Computed properties of Sr3Hf2PbO9 (P-3m1)

Sr3Hf2PbO9 was modelled from Sr3Hf2ZrO9 (P-3m1; itself made from SrHfO3 by substitution) by replacing Zr by Sn, then replacing Sn by Pb.

Method
Structure relaxed by PBEsol in the program VASP. Also run on that structure: the hybrid PBE0@PBE (GPAW). Relaxed separately: the machine-learned potential SevenNet-0.

Computing times, on virtual CPUs of a shared server
Method | k-points | One run
PBEsol (VASP) | 7×7×5 | not given
r2SCAN (VASP) | 7×7×5 | not given
PBE0@PBE (GPAW) | 4×4×3 | 7.9 min on 8 CPUs
SevenNet-0 | n/a | under 1 s on 1 CPU
One run is the wall time to compute the 15-atom cell from scratch, at fixed geometry with those k-points, plus any analysis of its bands, orbitals and charges, which differs between methods.

A machine-learned potential finds that this structure, once disturbed, distorts and gains at least 35 meV per atom. Spin-orbit coupling is left out of the properties listed below, though the crystal holds Pb.

Structure
The crystal is trigonal (P-3m1). Its primitive cell in fractional coordinates:
a, b, c = 5.847, 5.847, 7.168 Å; α, β, γ = 90°, 90°, 120°
O 0.5 0 0
O 0.17 0.83 0.3277
O 0.6599 0.83 0.3277
O 0.17 0.3401 0.3277
O 0.83 0.17 0.6723
O 0.3401 0.17 0.6723
O 0.83 0.6599 0.6723
O 0.5 0.5 0
O 0 0.5 0
Sr 0.6667 0.3333 0.3352
Sr 0.3333 0.6667 0.6648
Sr 0 0 0
Pb 0 0 0.5
Hf 0.3333 0.6667 0.1619
Hf 0.6667 0.3333 0.8381

Hf has 6 O at 2.04 to 2.05 Å; Pb has 6 O at 2.12 Å.

Stability
At 0 K, SevenNet-0 finds it unstable, with imaginary vibration at the zone centre (down to 142i cm⁻¹).

Properties
Band gap (eV): PBEsol gives 3.15, PBE0@PBE gives 5.62
Formation energy (eV/atom): PBEsol gives −2.888, SevenNet-0 gives −2.819
Volume per atom (Å³): PBEsol gives 14.15, SevenNet-0 gives 14.66
Harmonic-mean electron mass (m_e): PBEsol gives 0.457

In PBEsol the gap is indirect; the valence edge is mainly O p.